Tetragonal La2PbSnO6 from first principles

The starting structure is that of LaAlO3 (Pm-3m), with Al replaced by equal parts of Pb and Sn in one ordered arrangement.

How was it computed?
Structure relaxed by PBEsol in the program VASP. Relaxed separately: the machine-learned potential SevenNet-l3i5.

Computing times, on virtual CPUs of a shared server
Method | k-points | One run
PBEsol (VASP) | 7×7×4 | 3.5 min on 1 CPU
r2SCAN (VASP) | 7×7×4 | 3.5 min on 2 CPUs
SevenNet-l3i5 | n/a | under 1 s on 1 CPU
One run is the wall time to compute the 10-atom cell from scratch, at fixed geometry with those k-points, plus any analysis of its bands, orbitals and charges, which differs between methods.

A machine-learned potential finds that this structure, once disturbed, distorts and gains at least 509 meV per atom. The density of states is a broadened average over interpolated bands, and can be 20% or more from the value at the Fermi level itself.

Where are the atoms?
data_La2PbSnO6
_symmetry_space_group_name_H-M 'P4/mmm'
_symmetry_Int_Tables_number 123
_cell_length_a 4.231
_cell_length_b 4.231
_cell_length_c 8.454
_cell_angle_alpha 90
_cell_angle_beta 90
_cell_angle_gamma 90
loop_
_atom_site_label
_atom_site_fract_x
_atom_site_fract_y
_atom_site_fract_z
O1 0 0.5 0
O2 0 0 0.2353
O3 0 0.5 0.5
Sn1 0 0 0
La1 0.5 0.5 0.2495
Pb1 0 0 0.5

What does the calculation predict?
Method | Formation energy (eV/atom) | Volume per atom (Å³) | Density of states at E_F (states/eV per atom)
PBEsol | −1.917 | 15.13 | 0.61
SevenNet-l3i5 | −1.857 | 15.94 | n/a

It has no band gap in PBEsol, and the states at the Fermi level are mainly La f. With 9×9×5 k-points in place of 7×7×4, PBEsol gives a density of states at E_F of 0.70 states/eV per atom. Local-orbital LDA in the program CP2K disagrees on the density of states at E_F, giving 0.29 states/eV per atom.

What is known of its stability?
At 0 K, SevenNet-l3i5 finds it unstable, with imaginary vibration at the zone centre (down to 238i cm⁻¹).